Relaxed structures: SrInAlGe2

In SrInAlGe2, every Sr atom was replaced by Ca or Ba. Each began in the structure of SrInAlGe2, and the atoms and the lattice relaxed within its symmetry.

SrInAlGe2 (P3m1), relaxed in r2SCAN+SOC (our DFT code):
{"group": "P3m1", "cell": {"a": 4.373, "c": 7.553}, "sites": [["Al", "1a", 0, 0, 0.634], ["Ge", "1a", 0, 0, 0.2653], ["Ge", "1c", "2/3", "1/3", 0.7395], ["In", "1c", "2/3", "1/3", 0.3729], ["Sr", "1b", "1/3", "2/3", 0.0003]]}

SrInAlGe2 (P3m1), relaxed in rev-vdW-DF2 (CP2K):
{"group": "P3m1", "cell": {"a": 4.432, "c": 7.559}, "sites": [["Al", "1a", 0, 0, 0.6361], ["Ge", "1a", 0, 0, 0.26], ["Ge", "1c", "2/3", "1/3", 0.7436], ["In", "1c", "2/3", "1/3", 0.3722], ["Sr", "1b", "1/3", "2/3", 0.0001]]}

CaInAlGe2 (P3m1), relaxed in r2SCAN (our DFT code):
{"group": "P3m1", "cell": {"a": 4.316, "c": 7.245}, "sites": [["Al", "1a", 0, 0, 0.6395], ["Ca", "1b", "1/3", "2/3", 0.0004], ["Ge", "1a", 0, 0, 0.2507], ["Ge", "1c", "2/3", "1/3", 0.7517], ["In", "1c", "2/3", "1/3", 0.3697]]}

CaInAlGe2 (P3m1), relaxed in r2SCAN+SOC (our DFT code):
{"group": "P3m1", "cell": {"a": 4.315, "c": 7.244}, "sites": [["Al", "1a", 0, 0, 0.6395], ["Ca", "1b", "1/3", "2/3", 0.0004], ["Ge", "1a", 0, 0, 0.2507], ["Ge", "1c", "2/3", "1/3", 0.7516], ["In", "1c", "2/3", "1/3", 0.3697]]}

CaInAlGe2 (P3m1), relaxed in HSE06 (our DFT code):
{"group": "P3m1", "cell": {"a": 4.325, "c": 7.262}, "sites": [["Al", "1a", 0, 0, 0.6396], ["Ca", "1b", "1/3", "2/3", 0.0004], ["Ge", "1a", 0, 0, 0.2513], ["Ge", "1c", "2/3", "1/3", 0.7511], ["In", "1c", "2/3", "1/3", 0.3695]]}

CaInAlGe2 (P3m1), relaxed in HISS (our DFT code):
{"group": "P3m1", "cell": {"a": 4.3, "c": 7.277}, "sites": [["Al", "1a", 0, 0, 0.6391], ["Ca", "1b", "1/3", "2/3", 0.0006], ["Ge", "1a", 0, 0, 0.2541], ["Ge", "1c", "2/3", "1/3", 0.7485], ["In", "1c", "2/3", "1/3", 0.3697]]}

CaInAlGe2 (P3m1), relaxed in rev-vdW-DF2 (CP2K):
{"group": "P3m1", "cell": {"a": 4.369, "c": 7.248}, "sites": [["Al", "1a", 0, 0, 0.6415], ["Ca", "1b", "1/3", "2/3", 0.0004], ["Ge", "1a", 0, 0, 0.2431], ["Ge", "1c", "2/3", "1/3", 0.7573], ["In", "1c", "2/3", "1/3", 0.3697]]}

BaInAlGe2 (P3m1), relaxed in r2SCAN (our DFT code):
{"group": "P3m1", "cell": {"a": 4.434, "c": 7.866}, "sites": [["Al", "1a", 0, 0, 0.6293], ["Ba", "1b", "1/3", "2/3", 0.0003], ["Ge", "1a", 0, 0, 0.2778], ["Ge", "1c", "2/3", "1/3", 0.7286], ["In", "1c", "2/3", "1/3", 0.3759]]}

BaInAlGe2 (P3m1), relaxed in r2SCAN+SOC (our DFT code):
{"group": "P3m1", "cell": {"a": 4.433, "c": 7.866}, "sites": [["Al", "1a", 0, 0, 0.6292], ["Ba", "1b", "1/3", "2/3", 0.0004], ["Ge", "1a", 0, 0, 0.2778], ["Ge", "1c", "2/3", "1/3", 0.7286], ["In", "1c", "2/3", "1/3", 0.376]]}

BaInAlGe2 (P3m1), relaxed in HSE06 (our DFT code):
{"group": "P3m1", "cell": {"a": 4.441, "c": 7.847}, "sites": [["Al", "1a", 0, 0, 0.6301], ["Ba", "1b", "1/3", "2/3", 0.0003], ["Ge", "1a", 0, 0, 0.2771], ["Ge", "1c", "2/3", "1/3", 0.7292], ["In", "1c", "2/3", "1/3", 0.3754]]}

BaInAlGe2 (P3m1), relaxed in HISS (our DFT code):
{"group": "P3m1", "cell": {"a": 4.419, "c": 7.844}, "sites": [["Al", "1a", 0, 0, 0.6296], ["Ba", "1b", "1/3", "2/3", 0.0004], ["Ge", "1a", 0, 0, 0.2789], ["Ge", "1c", "2/3", "1/3", 0.7274], ["In", "1c", "2/3", "1/3", 0.3757]]}

BaInAlGe2 (P3m1), relaxed in rev-vdW-DF2 (CP2K):
{"group": "P3m1", "cell": {"a": 4.502, "c": 7.881}, "sites": [["Al", "1a", 0, 0, 0.6314], ["Ba", "1b", "1/3", "2/3", 0.0001], ["Ge", "1a", 0, 0, 0.2752], ["Ge", "1c", "2/3", "1/3", 0.7309], ["In", "1c", "2/3", "1/3", 0.3744]]}

CaInAlGe2 (P3m1), held on the lattice of SrInAlGe2, relaxed in r2SCAN (our DFT code):
{"group": "P3m1", "cell": {"a": 4.373, "c": 7.554}, "sites": [["Al", "1a", 0, 0, 0.6378], ["Ca", "1b", "1/3", "2/3", 0.0006], ["Ge", "1a", 0, 0, 0.2564], ["Ge", "1c", "2/3", "1/3", 0.7456], ["In", "1c", "2/3", "1/3", 0.3717]]}

CaInAlGe2 (P3m1), held on the lattice of SrInAlGe2, relaxed in PBEsol (our DFT code):
{"group": "P3m1", "cell": {"a": 4.358, "c": 7.423}, "sites": [["Al", "1a", 0, 0, 0.6394], ["Ca", "1b", "1/3", "2/3", 0.9999], ["Ge", "1a", 0, 0, 0.2517], ["Ge", "1c", "2/3", "1/3", 0.7498], ["In", "1c", "2/3", "1/3", 0.3712]]}

CaInAlGe2 (P3m1), held on the lattice of SrInAlGe2, relaxed in r2SCAN+SOC (our DFT code):
{"group": "P3m1", "cell": {"a": 4.373, "c": 7.553}, "sites": [["Al", "1a", 0, 0, 0.6378], ["Ca", "1b", "1/3", "2/3", 0.0006], ["Ge", "1a", 0, 0, 0.2565], ["Ge", "1c", "2/3", "1/3", 0.7455], ["In", "1c", "2/3", "1/3", 0.3716]]}

CaInAlGe2 (P3m1), held on the lattice of SrInAlGe2, relaxed in HSE06 (our DFT code):
{"group": "P3m1", "cell": {"a": 4.382, "c": 7.551}, "sites": [["Al", "1a", 0, 0, 0.6382], ["Ca", "1b", "1/3", "2/3", 0.0005], ["Ge", "1a", 0, 0, 0.2573], ["Ge", "1c", "2/3", "1/3", 0.7449], ["In", "1c", "2/3", "1/3", 0.3711]]}

CaInAlGe2 (P3m1), held on the lattice of SrInAlGe2, relaxed in HISS (our DFT code):
{"group": "P3m1", "cell": {"a": 4.358, "c": 7.548}, "sites": [["Al", "1a", 0, 0, 0.6377], ["Ca", "1b", "1/3", "2/3", 0.0008], ["Ge", "1a", 0, 0, 0.2598], ["Ge", "1c", "2/3", "1/3", 0.7427], ["In", "1c", "2/3", "1/3", 0.3711]]}

CaInAlGe2 (P3m1), held on the lattice of SrInAlGe2, relaxed in rev-vdW-DF2 (CP2K):
{"group": "P3m1", "cell": {"a": 4.432, "c": 7.558}, "sites": [["Al", "1a", 0, 0, 0.6405], ["Ca", "1b", "1/3", "2/3", 0.0008], ["Ge", "1a", 0, 0, 0.2484], ["Ge", "1c", "2/3", "1/3", 0.751], ["In", "1c", "2/3", "1/3", 0.3713]]}
